Relaxed structures: Li2CN2

Shear strain was applied to Li2CN2 between [100] and [001]. The strain is the decrease of the right angle between them, in hundredths of a radian. Only the atoms relaxed in the strained cells.

Li2CN2 (I4/mmm), relaxed in LDA (GPAW):
{"group": "I4/mmm", "cell": {"a": 3.594, "c": 8.691}, "sites": [["C", "2a", 0, 0, 0], ["Li", "4d", 0, 0.5, 0.25], ["N", "4e", 0, 0, 0.1411]]}

Li2CN2 (I4/mmm), relaxed in WC (SIESTA):
{"group": "I4/mmm", "cell": {"a": 3.765, "c": 8.604}, "sites": [["C", "2a", 0, 0, 0], ["Li", "4d", 0, 0.5, 0.25], ["N", "4e", 0, 0, 0.1464]]}

Li2CN2 (I4/mmm), +1.8% shear strain between [100] and [001], relaxed in PBEsol (VASP):
{"group": "C2/m", "cell": {"a": 9.375, "b": 3.661, "c": 3.661, "beta": 111.95}, "sites": [["C", "2a", 0, 0, 0], ["Li", "4i", 0.25, 0.5, 0.2507], ["N", "4i", 0.142, 0, 0.1465]]}

Li2CN2 (I4/mmm), +1.8% shear strain between [100] and [001], relaxed in LDA (GPAW):
{"group": "C2/m", "cell": {"a": 9.346, "b": 3.594, "c": 3.595, "beta": 111.58}, "sites": [["C", "2a", 0, 0, 0], ["Li", "4i", 0.25, 0.5, 0.2508], ["N", "4i", 0.1411, 0, 0.1459]]}

Li2CN2 (I4/mmm), +1.8% shear strain between [100] and [001], relaxed in WC (SIESTA):
{"group": "C2/m", "cell": {"a": 9.331, "b": 3.765, "c": 3.765, "beta": 112.76}, "sites": [["C", "2a", 0, 0, 0], ["Li", "4i", 0.25, 0.5, 0.2506], ["N", "4i", 0.1463, 0, 0.1507]]}

Li2CN2 (I4/mmm), +3.6% shear strain between [100] and [001], relaxed in PBEsol (VASP):
{"group": "C2/m", "cell": {"a": 9.315, "b": 3.661, "c": 3.661, "beta": 111.07}, "sites": [["C", "2a", 0, 0, 0], ["Li", "4i", 0.25, 0.5, 0.2515], ["N", "4i", 0.1418, 0, 0.1508]]}

Li2CN2 (I4/mmm), +3.6% shear strain between [100] and [001], relaxed in LDA (GPAW):
{"group": "C2/m", "cell": {"a": 9.287, "b": 3.594, "c": 3.595, "beta": 110.7}, "sites": [["C", "2a", 0, 0, 0], ["Li", "4i", 0.25, 0.5, 0.2516], ["N", "4i", 0.1409, 0, 0.1504]]}

Li2CN2 (I4/mmm), +3.6% shear strain between [100] and [001], relaxed in WC (SIESTA):
{"group": "C2/m", "cell": {"a": 9.269, "b": 3.765, "c": 3.765, "beta": 111.89}, "sites": [["C", "2a", 0, 0, 0], ["Li", "4i", 0.2499, 0.5, 0.2513], ["N", "4i", 0.1462, 0, 0.1549]]}

Li2CN2 (I4/mmm), +5.4% shear strain between [100] and [001], relaxed in PBEsol (VASP):
{"group": "C2/m", "cell": {"a": 9.255, "b": 3.661, "c": 3.662, "beta": 110.18}, "sites": [["C", "2a", 0, 0, 0], ["Li", "4i", 0.2499, 0.5, 0.2522], ["N", "4i", 0.1416, 0, 0.1551]]}

Li2CN2 (I4/mmm), +5.4% shear strain between [100] and [001], relaxed in LDA (GPAW):
{"group": "C2/m", "cell": {"a": 9.228, "b": 3.594, "c": 3.596, "beta": 109.8}, "sites": [["C", "2a", 0, 0, 0], ["Li", "4i", 0.2499, 0.5, 0.2522], ["N", "4i", 0.1407, 0, 0.1548]]}

Li2CN2 (I4/mmm), +5.4% shear strain between [100] and [001], relaxed in WC (SIESTA):
{"group": "C2/m", "cell": {"a": 9.208, "b": 3.765, "c": 3.766, "beta": 111.01}, "sites": [["C", "2a", 0, 0, 0], ["Li", "4i", 0.2499, 0.5, 0.252], ["N", "4i", 0.1459, 0, 0.1589]]}
